Relaxed structures: LaRuSn

Films of LaRuSn with (001) faces were cut to different thicknesses. Each has the bulk's composition, and bare surfaces. Indices refer to the conventional cell of the ordered crystal (C2/m). The in-plane lattice was held at the bulk's, and all atoms relaxed.

The (001) surface of LaRuSn (C2/m), 5.0 Å film, relaxed in r2SCAN:
6
Lattice="4.8608 0 0 -2.4304 5.9335 0 0 0 16.2435" pbc="T T F"
La 2.43 3.386 6.61
Sn 0 5.9 7.127
Ru 0 1.1 7.585
Ru 2.43 2.259 8.659
Sn 0 3.392 9.116
La 2.43 5.906 9.633

The (001) surface of LaRuSn (C2/m), 5.0 Å film, relaxed in PBEsol:
6
Lattice="4.8032 0 0 -2.4016 5.8413 0 0 0 16.2435" pbc="T T F"
La 2.402 3.324 6.624
Sn 0 5.791 7.124
Ru 0 1.098 7.553
Ru 2.402 2.208 8.691
Sn 0 3.356 9.12
La 2.402 5.824 9.62

The (001) surface of LaRuSn (C2/m), 9.9 Å film, relaxed in r2SCAN:
12
Lattice="4.8608 0 0 -2.4304 5.9335 0 0 0 21.2122" pbc="T T F"
La 2.43 3.17 6.487
Sn 0 5.72 7.017
Ru 0 0.911 7.479
Ru 2.43 2.073 8.591
Sn 0 3.209 8.991
La 2.43 5.64 9.584
La 2.43 2.364 11.628
Sn 0 4.795 12.221
Ru 2.43 5.931 12.621
Ru 2.43 1.16 13.734
Sn 0 2.284 14.195
La 2.43 4.835 14.726

The (001) surface of LaRuSn (C2/m), 9.9 Å film, relaxed in PBEsol:
12
Lattice="4.8032 0 0 -2.4016 5.8413 0 0 0 21.2122" pbc="T T F"
La 2.402 3.163 6.535
Sn 0 5.664 7.055
Ru 0 0.963 7.494
Ru 2.402 2.069 8.666
Sn 0 3.224 9.051
La 2.402 5.596 9.615
La 2.402 2.284 11.597
Sn 0 4.656 12.162
Ru 2.402 5.811 12.546
Ru 2.402 1.076 13.718
Sn 0 2.216 14.157
La 2.402 4.717 14.677

The (001) surface of LaRuSn (C2/m), 14.9 Å film, relaxed in r2SCAN:
18
Lattice="4.8608 0 0 -2.4304 5.9335 0 0 0 26.1809" pbc="T T F"
La 2.43 3.098 6.426
Sn 0 5.641 6.958
Ru 0 0.835 7.422
Ru 2.43 1.984 8.537
Sn 0 3.124 8.927
La 2.43 5.549 9.54
La 2.43 2.17 11.495
Sn 0 4.631 12.138
Ru 2.43 5.745 12.456
Ru 2.43 0.972 13.725
Sn 0 2.086 14.043
La 2.43 4.547 14.686
La 2.43 1.168 16.641
Sn 0 3.593 17.254
Ru 2.43 4.733 17.644
Ru 0 5.882 18.759
Sn 0 1.076 19.223
La 2.43 3.619 19.755

The (001) surface of LaRuSn (C2/m), 14.9 Å film, relaxed in PBEsol:
18
Lattice="4.8032 0 0 -2.4016 5.8413 0 0 0 26.1809" pbc="T T F"
La 2.402 3.147 6.519
Sn 0 5.631 7.036
Ru 0 0.925 7.475
Ru 2.402 2.023 8.653
Sn 0 3.183 9.026
La 2.402 5.562 9.615
La 2.402 2.159 11.501
Sn 0 4.552 12.124
Ru 2.402 5.685 12.41
Ru 2.402 0.927 13.771
Sn 0 2.061 14.057
La 2.402 4.453 14.68
La 2.402 1.051 16.565
Sn 0 3.43 17.155
Ru 2.402 4.59 17.528
Ru 0 5.687 18.706
Sn 0 0.982 19.145
La 2.402 3.465 19.662

The (001) surface of LaRuSn (C2/m), 19.9 Å film, relaxed in r2SCAN:
24
Lattice="4.8608 0 0 -2.4304 5.9335 0 0 0 31.1496" pbc="T T F"
La 2.43 3.071 6.399
Sn 0 5.62 6.928
Ru 0 0.813 7.39
Ru 2.43 1.956 8.519
Sn 0 3.098 8.892
La 2.43 5.525 9.514
La 2.43 2.13 11.442
Sn 0 4.584 12.101
Ru 2.43 5.692 12.38
Ru 2.43 0.887 13.735
Sn 0 2.008 13.963
La 2.43 4.463 14.662
La 2.43 0.966 16.488
Sn 0 3.421 17.187
Ru 2.43 4.542 17.415
Ru 0 5.671 18.769
Sn 0 0.845 19.048
La 2.43 3.299 19.708
La 0 5.837 21.636
Sn 0 2.331 22.258
Ru 2.43 3.473 22.631
Ru 0 4.616 23.76
Sn 2.43 5.743 24.222
La 2.43 2.358 24.75

The (001) surface of LaRuSn (C2/m), 19.9 Å film, relaxed in PBEsol:
24
Lattice="4.8032 0 0 -2.4016 5.8413 0 0 0 31.1496" pbc="T T F"
La 2.402 3.051 6.511
Sn 0 5.546 7.029
Ru 0 0.849 7.464
Ru 2.402 1.939 8.653
Sn 0 3.103 9.016
La 2.402 5.491 9.607
La 2.402 2.11 11.484
Sn 0 4.499 12.112
Ru 2.402 5.631 12.388
Ru 2.402 0.853 13.791
Sn 0 2.005 14.015
La 2.402 4.41 14.684
La 2.402 0.935 16.466
Sn 0 3.34 17.134
Ru 2.402 4.493 17.359
Ru 0 5.555 18.762
Sn 0 0.846 19.037
La 2.402 3.235 19.665
La 0 5.695 21.543
Sn 0 2.242 22.133
Ru 2.402 3.406 22.497
Ru 0 4.496 23.686
Sn 2.402 5.64 24.121
La 2.402 2.294 24.639
